Relaxed structures: HfZrS4

One point defect at a time was put into HfZrS4: S vacancy (site 4 of 4); S interstitial; O interstitial. The perfect cell has 36 atoms. Its lattice was held, and the atoms relaxed.

A neutral O interstitial in HfZrS4 (P-3m1), 36-atom cell, relaxed in PBE+D3(BJ) (VASP):
37
Lattice="0 6.264 0 -5.4248 -3.132 0 0 0 22.9461" pbc="T T T"
S -1.808 1.03 1.443
S -3.622 4.164 1.432
S -0.011 4.162 1.443
Hf -3.622 0.012 2.886
Hf -1.796 3.108 2.897
Hf -0.023 6.24 2.897
S -5.414 -1.066 4.329
S -3.622 2.078 4.332
S -1.829 5.198 4.329
S -1.813 1.009 7.123
S -3.622 4.14 7.124
S -0.006 4.141 7.123
Zr -3.622 -0.036 8.597
Zr -1.813 3.096 8.598
Zr -0.005 6.228 8.598
S -3.622 2.052 10.06
S -0.005 2.052 10.06
S -1.814 5.184 10.06
S -1.814 0.992 12.822
S -3.622 4.122 12.822
S -0.005 4.123 12.822
Zr -3.622 -0.054 14.297
Zr -1.813 3.079 14.297
Zr -0.006 6.211 14.297
S -3.622 2.033 15.762
S -0.006 2.035 15.757
S -1.813 5.167 15.757
S -3.622 4.034 18.548
S -1.665 1.009 18.587
S -0.154 4.141 18.587
Hf -3.622 -0.106 19.724
Hf -5.368 3.048 20.177
Hf -1.876 3.048 20.177
O -3.622 1.784 20.646
S -5.373 -0.904 21.456
S -1.871 -0.904 21.456
S -3.622 2.749 22.125
